Relaxed structures: Ag2HgGeS3Se

In Ag2HgGeS3Se, one Hg atom in 4 was replaced by Ga or In. All runs used one cell of 32 atoms, in which the atoms and the lattice relaxed.

Ag2HgGeS3Se (Cm), relaxed in r2SCAN:
{"group": "Cm", "cell": {"a": 8.129, "b": 7.975, "c": 7.121, "beta": 124.18}, "sites": [["Ag", "4b", 0.4875, 0.2755, 0.9986], ["Ge", "2a", 0.0179, 0, 0.5178], ["Hg", "2a", 0.0216, 0.5, 0.5096], ["S", "2a", 0.133, 0, 0.2979], ["S", "4b", 0.119, 0.2238, 0.7474], ["Se", "2a", 0.1653, 0.5, 0.2576]]}

Ag2HgGeS3Se (Cm), relaxed in r2SCAN+D3(BJ):
{"group": "Cm", "cell": {"a": 8.096, "b": 7.897, "c": 7.064, "beta": 124.14}, "sites": [["Ag", "4b", 0.4805, 0.2804, 0.9982], ["Ge", "2a", 0.0195, 0, 0.5172], ["Hg", "2a", 0.0316, 0.5, 0.5103], ["S", "2a", 0.1407, 0, 0.3031], ["S", "4b", 0.1155, 0.2247, 0.7485], ["Se", "2a", 0.1669, 0.5, 0.2509]]}

Ga substituting for Hg in Ag2HgGeS3Se (Cm), 1 in 4, relaxed in r2SCAN:
32
Lattice="-8.1049 0 0.0013 4.001 7.8535 -5.947 4.001 -7.8535 -5.947" pbc="T T T"
S 6.014 -1.781 -10.433
S 6.014 1.781 -10.433
S 1.972 -1.945 -10.254
S 1.972 1.945 -10.254
Ge 5.967 0 -9.048
Ga 1.975 0 -8.904
S 4.003 0 -7.768
S 0.059 -3.938 -7.678
S 0.059 3.938 -7.678
Se -0.095 0 -7.621
Se 3.719 -3.966 -7.455
Se 3.719 3.966 -7.455
Ag -3.978 -6.201 -5.897
Ag -0.035 -5.756 -5.92
Ag 0.03 -2.095 -5.95
Ag -4.079 -1.753 -5.943
Ag -4.079 1.753 -5.943
Ag 0.03 2.095 -5.95
Ag -0.035 5.756 -5.92
Ag -3.978 6.201 -5.897
S -2.051 -2.275 -4.502
S -2.051 2.275 -4.502
S 2.005 -1.777 -4.433
S 2.005 1.777 -4.433
Hg -2.216 0 -3.196
Ge 1.914 0 -3.082
Ge -2.122 -3.973 -3.019
Hg 1.878 -3.95 -3.022
Ge -2.122 3.973 -3.019
Hg 1.878 3.95 -3.022
S 0.074 0 -1.838
Se -4.336 0 -1.599

Ga substituting for Hg in Ag2HgGeS3Se (Cm), 1 in 4, relaxed in PBEsol:
32
Lattice="-8.0706 0 0.0051 3.9869 7.8414 -5.8089 3.9869 -7.8414 -5.8089" pbc="T T T"
S 5.988 -1.796 -10.207
S 5.988 1.796 -10.207
S 1.967 -1.954 -10.054
S 1.967 1.954 -10.054
Ge 5.941 0 -8.829
Ga 1.97 0 -8.715
S 0.049 -3.949 -7.451
S 3.987 0 -7.539
S 0.049 3.949 -7.451
Se -0.095 0 -7.404
Se 3.738 -3.992 -7.257
Se 3.738 3.992 -7.257
Ag -0.038 -5.771 -5.764
Ag 0.014 -2.092 -5.815
Ag 3.999 -1.8 -5.83
Ag 3.999 1.8 -5.83
Ag 0.014 2.092 -5.815
Ag -0.038 5.771 -5.764
Ag -3.977 -6.187 -5.731
Ag -3.977 6.187 -5.731
S -2.05 -2.222 -4.435
S 1.992 -1.788 -4.376
S 1.992 1.788 -4.376
S -2.05 2.222 -4.435
Hg -2.171 0 -3.114
Hg 1.901 -3.926 -2.958
Ge 1.917 0 -3.017
Hg 1.901 3.926 -2.958
Ge -2.11 -3.94 -2.947
Ge -2.11 3.94 -2.947
S 0.07 0 -1.757
Se -4.282 0 -1.535

Ga substituting for Hg in Ag2HgGeS3Se (Cm), 1 in 4, relaxed in r2SCAN+D3(BJ):
32
Lattice="-8.0687 0 -0.0063 3.9776 7.7911 -5.9064 3.9776 -7.7911 -5.9064" pbc="T T T"
S 5.997 -1.774 -10.371
S 5.997 1.774 -10.371
S 1.965 -1.929 -10.195
S 1.965 1.929 -10.195
Ge 5.938 0 -8.989
Ga 1.953 0 -8.847
S 3.981 0 -7.727
S 0.025 -3.91 -7.646
Se -0.106 0 -7.567
S 0.025 3.91 -7.646
Se 3.671 -3.932 -7.377
Se 3.671 3.932 -7.377
Ag -3.936 -6.175 -5.869
Ag -0.017 -5.686 -5.875
Ag 0.055 -2.096 -5.915
Ag -4.036 -1.71 -5.9
Ag -4.036 1.71 -5.9
Ag 0.055 2.096 -5.915
Ag -0.017 5.686 -5.875
Ag -3.936 6.175 -5.869
S -2.025 -2.254 -4.485
S -2.025 2.254 -4.485
S 2.008 -1.771 -4.406
S 2.008 1.771 -4.406
Hg -2.271 0 -3.191
Ge 1.886 0 -3.059
Ge -2.125 -3.94 -3
Hg 1.82 -3.923 -2.994
Ge -2.125 3.94 -3
Hg 1.82 3.923 -2.994
S 0.033 0 -1.851
Se -4.346 0 -1.567

Ga substituting for Hg in Ag2HgGeS3Se (Cm), 1 in 4, relaxed in HSE06:
32
Lattice="-8.1113 0 0.0081 4.0091 7.8732 -6.0036 4.0091 -7.8732 -6.0036" pbc="T T T"
S 6.001 -1.785 -10.511
S 6.001 1.785 -10.511
S 1.958 -1.965 -10.332
S 1.958 1.965 -10.332
Ge 5.966 0 -9.139
Ga 1.989 0 -8.984
S 4.024 0 -7.842
S 0.102 -3.938 -7.737
Se -0.112 0 -7.721
S 0.102 3.938 -7.737
Se 3.775 -3.959 -7.593
Se 3.775 3.959 -7.593
Ag -4.026 -6.119 -5.959
Ag -0.065 -5.817 -5.985
Ag -0.013 -2.058 -5.997
Ag 3.983 -1.803 -6.012
Ag 3.983 1.803 -6.012
Ag -0.013 2.058 -5.997
Ag -0.065 5.817 -5.985
Ag -4.026 6.119 -5.959
S -2.081 -2.268 -4.507
S 1.983 -1.779 -4.456
S 1.983 1.779 -4.456
S -2.081 2.268 -4.507
Hg -2.095 0 -3.152
Ge -2.106 -3.98 -3.051
Hg 1.973 -3.956 -3.06
Ge 1.938 0 -3.111
Ge -2.106 3.98 -3.051
Hg 1.973 3.956 -3.06
S 0.132 0 -1.809
Se -4.297 0 -1.661

In substituting for Hg in Ag2HgGeS3Se (Cm), 1 in 4, relaxed in r2SCAN:
32
Lattice="-8.2214 0 -0.0028 4.0557 8.006 -5.85 4.0557 -8.006 -5.85" pbc="T T T"
S 6.091 -1.802 -10.254
S 6.091 1.802 -10.254
Ge 6.035 0 -8.914
In 1.955 0 -8.768
S 0.07 -3.999 -7.576
S 4.199 0 -7.565
S 0.07 3.999 -7.576
Se 3.756 -4.004 -7.356
Se -0.306 0 -7.398
Se 3.756 4.004 -7.356
Ag 0.005 -5.841 -5.853
Ag 0.005 5.841 -5.853
Ag -4.088 -6.223 -5.844
Ag 0.035 -2.179 -5.834
Ag -4.112 -1.828 -5.809
Ag -4.112 1.828 -5.809
Ag 0.035 2.179 -5.834
Ag -4.088 6.223 -5.844
S -2.074 -5.855 -4.352
S -2.064 -2.253 -4.404
S 2.034 -1.793 -4.369
S 2.034 1.793 -4.369
S -2.064 2.253 -4.404
S -2.074 5.855 -4.352
Hg -2.223 0 -3.056
Ge -2.155 -4.006 -3.004
Hg 1.909 -4.006 -2.983
Ge 1.946 0 -3.023
Ge -2.155 4.006 -3.004
Hg 1.909 4.006 -2.983
S 0.106 0 -1.761
Se -4.411 0 -1.537

In substituting for Hg in Ag2HgGeS3Se (Cm), 1 in 4, relaxed in PBEsol:
32
Lattice="-8.1739 0 0.0014 4.0352 7.9741 -5.7295 4.0352 -7.9741 -5.7295" pbc="T T T"
S 6.054 -1.817 -10.067
S 6.054 1.817 -10.067
Ge 6 0 -8.724
In 1.949 0 -8.615
S 0.06 -3.989 -7.369
S 4.158 0 -7.365
S 0.06 3.989 -7.369
Se 3.773 -4.002 -7.182
Se -0.279 0 -7.21
Se 3.773 4.002 -7.182
Ag -4.078 -6.188 -5.704
Ag -0.002 -5.841 -5.721
Ag 0.019 -2.154 -5.71
Ag -4.104 -1.847 -5.697
Ag -4.104 1.847 -5.697
Ag 0.019 2.154 -5.71
Ag -0.002 5.841 -5.721
Ag -4.078 6.188 -5.704
S -2.064 -5.828 -4.304
S -2.063 -2.21 -4.348
S 2.017 -1.806 -4.313
S 2.017 1.806 -4.313
S -2.063 2.21 -4.348
S -2.064 5.828 -4.304
Hg -2.172 0 -2.994
Ge 1.943 0 -2.959
Ge -2.139 -3.976 -2.937
Hg 1.934 -3.985 -2.923
Ge -2.139 3.976 -2.937
Hg 1.934 3.985 -2.923
S 0.096 0 -1.681
Se -4.344 0 -1.483

In substituting for Hg in Ag2HgGeS3Se (Cm), 1 in 4, relaxed in r2SCAN+D3(BJ):
32
Lattice="-8.1889 0 -0.0122 4.0329 7.9396 -5.8043 4.0329 -7.9396 -5.8043" pbc="T T T"
S 6.073 -1.795 -10.182
S 6.073 1.795 -10.182
Ge 5.999 0 -8.844
In 1.921 0 -8.69
S 0.031 -3.969 -7.545
S 4.162 0 -7.512
S 0.031 3.969 -7.545
Se 3.706 -3.982 -7.27
Se -0.326 0 -7.328
Se 3.706 3.982 -7.27
Ag -4.043 -6.216 -5.798
Ag 0.025 -5.768 -5.807
Ag 0.063 -2.185 -5.796
Ag -4.07 -1.802 -5.77
Ag -4.07 1.802 -5.77
Ag 0.063 2.185 -5.796
Ag 0.025 5.768 -5.807
Ag -4.043 6.216 -5.798
S -2.037 -2.231 -4.386
S -2.037 2.231 -4.386
S -2.053 -5.814 -4.326
S 2.042 -1.786 -4.344
S 2.042 1.786 -4.344
S -2.053 5.814 -4.326
Hg -2.282 0 -3.054
Ge -2.159 -3.971 -2.983
Hg 1.844 -3.973 -2.957
Ge 1.923 0 -3
Ge -2.159 3.971 -2.983
Hg 1.844 3.973 -2.957
S 0.068 0 -1.781
Se -4.422 0 -1.506

In substituting for Hg in Ag2HgGeS3Se (Cm), 1 in 4, relaxed in HSE06:
32
Lattice="-8.2297 0 0.0028 4.0638 7.9704 -5.9372 4.0638 -7.9704 -5.9372" pbc="T T T"
S 6.079 -1.798 -10.39
S 6.079 1.798 -10.39
Ge 6.043 0 -9.049
In 1.988 0 -8.866
S 0.108 -3.976 -7.676
S 4.223 0 -7.683
S 0.108 3.976 -7.676
Se -0.291 0 -7.556
Se 3.806 -3.983 -7.534
Se 3.806 3.983 -7.534
Ag -4.131 -6.139 -5.929
Ag -0.035 -5.862 -5.94
Ag -0.01 -2.125 -5.91
Ag -4.162 -1.864 -5.903
Ag -4.162 1.864 -5.903
Ag -0.01 2.125 -5.91
Ag -0.035 5.862 -5.94
Ag -4.131 6.139 -5.929
S -2.097 -5.839 -4.389
S -2.099 -2.238 -4.443
S 2.014 -1.793 -4.415
S 2.014 1.793 -4.415
S -2.099 2.238 -4.443
S -2.097 5.839 -4.389
Ge 1.966 0 -3.074
Ge -2.144 -3.99 -3.049
Hg 1.998 -3.993 -3.016
Hg -2.121 0 -3.049
Ge -2.144 3.99 -3.049
Hg 1.998 3.993 -3.016
S 0.153 0 -1.768
Se -4.375 0 -1.625
